Relaxed structures: SnGe4STe4

In SnGe4STe4, one Te atom in 12 (site 4 of 4) was replaced by Br, Sb or Bi. All runs used one cell of 30 atoms, in which the atoms and the lattice relaxed.

Br substituting for Te (site 4 of 4) in SnGe4STe4 (Cm), 1 in 12, relaxed in rVV10:
30
Lattice="-6.3913 -3.69 0.0295 -0.019 -7.3471 0.0147 2.0663 1.193 18.2241" pbc="T T T"
Ge -4.281 -7.234 0.123
Ge -2.033 -3.748 0.108
Ge -0.139 -0.08 0.106
Te -2.146 -6.119 1.688
Br -4.249 -2.453 1.704
Te 0.001 -2.456 1.673
Sn -4.288 -4.895 4.126
Sn -0.011 -4.923 4.111
Sn -2.16 -1.247 4.12
S -2.112 -3.704 5.44
S -0.041 -0.024 5.442
S -4.282 -7.324 5.455
Ge -2.18 -6.148 7.378
Ge -4.297 -2.481 7.394
Ge -0.042 -2.471 7.363
Te -4.292 -4.923 8.923
Te -0.037 -4.913 8.908
Te -2.159 -1.246 8.902
Ge -4.324 -7.38 11.094
Ge -2.181 -3.712 11.079
Ge -0.049 -0.028 11.065
Te -2.179 -6.156 12.622
Te -4.284 -2.473 12.627
Te -0.049 -2.466 12.608
Ge -4.326 -4.943 14.745
Ge -0.071 -4.932 14.73
Ge -2.211 -1.276 14.737
Te -4.343 -7.369 16.317
Te -2.182 -3.734 16.303
Te -0.024 -0.014 16.28

Sb substituting for Te (site 4 of 4) in SnGe4STe4 (Cm), 1 in 12, relaxed in rVV10:
30
Lattice="-6.3438 -3.6626 -0.0056 -0.0215 -7.2879 -0.0028 2.1268 1.2279 18.6866" pbc="T T T"
Ge -4.235 -7.361 0.276
Ge -6.268 -3.619 0.272
Ge -2.17 -3.612 0.279
Te -2.124 -6.077 1.695
Te -0.003 -2.426 1.698
Sb -4.225 -2.439 1.784
Sn 0.038 -4.875 4.221
Sn -4.225 -4.817 4.218
Sn -2.146 -1.239 4.222
S -4.242 -7.309 5.534
S -2.128 -3.645 5.537
S 0.013 0.008 5.54
Ge -2.121 -6.076 7.544
Ge -4.223 -2.438 7.536
Ge 0 -2.424 7.547
Te -4.237 -4.873 9.056
Te -0.017 -4.858 9.058
Te -2.113 -1.22 9.056
Ge -4.236 -7.295 11.327
Ge -2.114 -3.646 11.33
Ge 0.007 0.004 11.333
Te -2.131 -6.08 12.836
Te -4.231 -2.443 12.835
Te -0.009 -2.431 12.839
Ge -4.225 -4.864 15.112
Ge -0.002 -4.853 15.115
Ge -2.105 -1.215 15.113
Te -4.24 -7.3 16.607
Te -2.12 -3.647 16.61
Te -0.002 -0.001 16.609

Bi substituting for Te (site 4 of 4) in SnGe4STe4 (Cm), 1 in 12, relaxed in rVV10:
30
Lattice="-6.3541 -3.6685 -0.0054 -0.0199 -7.3027 -0.0027 2.1301 1.2298 18.7285" pbc="T T T"
Ge -4.243 -7.312 0.242
Ge -2.12 -3.653 0.244
Ge 0.015 0.009 0.241
Te -2.128 -6.09 1.687
Te -0.004 -2.433 1.689
Bi -4.236 -2.446 1.787
Sn 0.031 -4.88 4.266
Sn -4.231 -4.836 4.263
Sn -2.141 -1.236 4.264
S -4.248 -7.325 5.57
S -2.134 -3.65 5.573
S 0.014 0.008 5.575
Ge -2.123 -6.087 7.579
Ge -4.229 -2.441 7.57
Ge 0.001 -2.429 7.581
Te -4.243 -4.882 9.086
Te -0.015 -4.867 9.088
Te -2.115 -1.221 9.086
Ge -4.241 -7.308 11.354
Ge -2.115 -3.652 11.357
Ge 0.009 0.005 11.36
Te -2.131 -6.092 12.859
Te -4.234 -2.445 12.859
Te -0.008 -2.434 12.862
Ge -4.232 -4.873 15.124
Ge -0.002 -4.863 15.127
Ge -2.108 -1.217 15.148
Te -4.25 -7.31 16.623
Te -2.122 -3.66 16.626
Te 0.004 0.002 16.625
